Relaxed structures: MgHg4Zn3S8

In MgHg4Zn3S8, every S atom was replaced by Se or Te. Each began in the structure of MgHg4Zn3S8, and the atoms and the lattice relaxed within its symmetry.

MgHg4Zn3S8 (P3m1), relaxed in PBEsol (VASP):
{"group": "P3m1", "cell": {"a": 3.986, "c": 26.335}, "sites": [["Hg", "1b", "1/3", "2/3", 0.1308], ["Hg", "1b", "1/3", "2/3", 0.3787], ["Hg", "1c", "2/3", "1/3", 0.6259], ["Hg", "1c", "2/3", "1/3", 0.8738], ["Mg", "1a", 0, 0, 0.9992], ["S", "1a", 0, 0, 0.0916], ["S", "1a", 0, 0, 0.5871], ["S", "1b", "1/3", "2/3", 0.2263], ["S", "1b", "1/3", "2/3", 0.4742], ["S", "1b", "1/3", "2/3", 0.8348], ["S", "1c", "2/3", "1/3", 0.3396], ["S", "1c", "2/3", "1/3", 0.7215], ["S", "1c", "2/3", "1/3", 0.9691], ["Zn", "1a", 0, 0, 0.4994], ["Zn", "1b", "1/3", "2/3", 0.7468], ["Zn", "1c", "2/3", "1/3", 0.2516]]}

MgHg4Zn3Se8 (P3m1), relaxed in PBEsol (VASP):
{"group": "P3m1", "cell": {"a": 4.183, "c": 27.54}, "sites": [["Hg", "1b", "1/3", "2/3", 0.1305], ["Hg", "1b", "1/3", "2/3", 0.3784], ["Hg", "1c", "2/3", "1/3", 0.6255], ["Hg", "1c", "2/3", "1/3", 0.8733], ["Mg", "1a", 0, 0, 0.9991], ["Se", "1a", 0, 0, 0.0924], ["Se", "1a", 0, 0, 0.5877], ["Se", "1b", "1/3", "2/3", 0.2261], ["Se", "1b", "1/3", "2/3", 0.474], ["Se", "1b", "1/3", "2/3", 0.8355], ["Se", "1c", "2/3", "1/3", 0.3404], ["Se", "1c", "2/3", "1/3", 0.7212], ["Se", "1c", "2/3", "1/3", 0.9689], ["Zn", "1a", 0, 0, 0.4992], ["Zn", "1b", "1/3", "2/3", 0.7467], ["Zn", "1c", "2/3", "1/3", 0.2515]]}

MgHg4Zn3Se8 (P3m1), relaxed in r2SCAN (VASP):
{"group": "P3m1", "cell": {"a": 4.202, "c": 27.732}, "sites": [["Hg", "1b", "1/3", "2/3", 0.1301], ["Hg", "1b", "1/3", "2/3", 0.3784], ["Hg", "1c", "2/3", "1/3", 0.6259], ["Hg", "1c", "2/3", "1/3", 0.874], ["Mg", "1a", 0, 0, 0.999], ["Se", "1a", 0, 0, 0.0914], ["Se", "1a", 0, 0, 0.5877], ["Se", "1b", "1/3", "2/3", 0.2256], ["Se", "1b", "1/3", "2/3", 0.4741], ["Se", "1b", "1/3", "2/3", 0.8356], ["Se", "1c", "2/3", "1/3", 0.3397], ["Se", "1c", "2/3", "1/3", 0.7215], ["Se", "1c", "2/3", "1/3", 0.9695], ["Zn", "1a", 0, 0, 0.4996], ["Zn", "1b", "1/3", "2/3", 0.7471], ["Zn", "1c", "2/3", "1/3", 0.2511]]}

MgHg4Zn3Te8 (P3m1), relaxed in PBEsol (VASP):
{"group": "P3m1", "cell": {"a": 4.478, "c": 29.382}, "sites": [["Hg", "1b", "1/3", "2/3", 0.1308], ["Hg", "1b", "1/3", "2/3", 0.3781], ["Hg", "1c", "2/3", "1/3", 0.6246], ["Hg", "1c", "2/3", "1/3", 0.8718], ["Mg", "1a", 0, 0, 0.9997], ["Te", "1a", 0, 0, 0.0946], ["Te", "1a", 0, 0, 0.5888], ["Te", "1b", "1/3", "2/3", 0.226], ["Te", "1b", "1/3", "2/3", 0.4734], ["Te", "1b", "1/3", "2/3", 0.836], ["Te", "1c", "2/3", "1/3", 0.3421], ["Te", "1c", "2/3", "1/3", 0.7199], ["Te", "1c", "2/3", "1/3", 0.9671], ["Zn", "1a", 0, 0, 0.4993], ["Zn", "1b", "1/3", "2/3", 0.7461], ["Zn", "1c", "2/3", "1/3", 0.2521]]}

MgHg4Zn3Te8 (P3m1), relaxed in r2SCAN (VASP):
{"group": "P3m1", "cell": {"a": 4.511, "c": 29.62}, "sites": [["Hg", "1b", "1/3", "2/3", 0.1303], ["Hg", "1b", "1/3", "2/3", 0.3779], ["Hg", "1c", "2/3", "1/3", 0.6248], ["Hg", "1c", "2/3", "1/3", 0.8726], ["Mg", "1a", 0, 0, 0.9996], ["Te", "1a", 0, 0, 0.0938], ["Te", "1a", 0, 0, 0.5887], ["Te", "1b", "1/3", "2/3", 0.2255], ["Te", "1b", "1/3", "2/3", 0.4732], ["Te", "1b", "1/3", "2/3", 0.8364], ["Te", "1c", "2/3", "1/3", 0.3416], ["Te", "1c", "2/3", "1/3", 0.7202], ["Te", "1c", "2/3", "1/3", 0.9679], ["Zn", "1a", 0, 0, 0.4993], ["Zn", "1b", "1/3", "2/3", 0.7467], ["Zn", "1c", "2/3", "1/3", 0.2518]]}

MgHg4Zn3Se8 (P3m1), held on the lattice of MgHg4Zn3S8, relaxed in HSE06 (VASP):
{"group": "P3m1", "cell": {"a": 4.025, "c": 26.51}, "sites": [["Hg", "1b", "1/3", "2/3", 0.1302], ["Hg", "1b", "1/3", "2/3", 0.3789], ["Hg", "1c", "2/3", "1/3", 0.6266], ["Hg", "1c", "2/3", "1/3", 0.8753], ["Mg", "1a", 0, 0, 0.9987], ["Se", "1a", 0, 0, 0.0906], ["Se", "1a", 0, 0, 0.5874], ["Se", "1b", "1/3", "2/3", 0.2258], ["Se", "1b", "1/3", "2/3", 0.4745], ["Se", "1b", "1/3", "2/3", 0.8358], ["Se", "1c", "2/3", "1/3", 0.3393], ["Se", "1c", "2/3", "1/3", 0.7222], ["Se", "1c", "2/3", "1/3", 0.9707], ["Zn", "1a", 0, 0, 0.4982], ["Zn", "1b", "1/3", "2/3", 0.7463], ["Zn", "1c", "2/3", "1/3", 0.2498]]}

MgHg4Zn3Se8 (P3m1), held on the lattice of MgHg4Zn3S8, relaxed in PBEsol (VASP):
{"group": "P3m1", "cell": {"a": 3.986, "c": 26.335}, "sites": [["Hg", "1b", "1/3", "2/3", 0.1315], ["Hg", "1b", "1/3", "2/3", 0.3796], ["Hg", "1c", "2/3", "1/3", 0.6268], ["Hg", "1c", "2/3", "1/3", 0.875], ["Mg", "1a", 0, 0, 0.9988], ["Se", "1a", 0, 0, 0.0909], ["Se", "1a", 0, 0, 0.5866], ["Se", "1b", "1/3", "2/3", 0.2269], ["Se", "1b", "1/3", "2/3", 0.4751], ["Se", "1b", "1/3", "2/3", 0.8346], ["Se", "1c", "2/3", "1/3", 0.3391], ["Se", "1c", "2/3", "1/3", 0.7223], ["Se", "1c", "2/3", "1/3", 0.9702], ["Zn", "1a", 0, 0, 0.4978], ["Zn", "1b", "1/3", "2/3", 0.7455], ["Zn", "1c", "2/3", "1/3", 0.2499]]}

MgHg4Zn3Se8 (P3m1), held on the lattice of MgHg4Zn3S8, relaxed in r2SCAN (VASP):
{"group": "P3m1", "cell": {"a": 4.006, "c": 26.567}, "sites": [["Hg", "1b", "1/3", "2/3", 0.1313], ["Hg", "1b", "1/3", "2/3", 0.3797], ["Hg", "1c", "2/3", "1/3", 0.627], ["Hg", "1c", "2/3", "1/3", 0.8755], ["Mg", "1a", 0, 0, 0.9988], ["Se", "1a", 0, 0, 0.0902], ["Se", "1a", 0, 0, 0.5865], ["Se", "1b", "1/3", "2/3", 0.2264], ["Se", "1b", "1/3", "2/3", 0.4748], ["Se", "1b", "1/3", "2/3", 0.8346], ["Se", "1c", "2/3", "1/3", 0.3388], ["Se", "1c", "2/3", "1/3", 0.7222], ["Se", "1c", "2/3", "1/3", 0.9705], ["Zn", "1a", 0, 0, 0.4981], ["Zn", "1b", "1/3", "2/3", 0.7459], ["Zn", "1c", "2/3", "1/3", 0.2501]]}
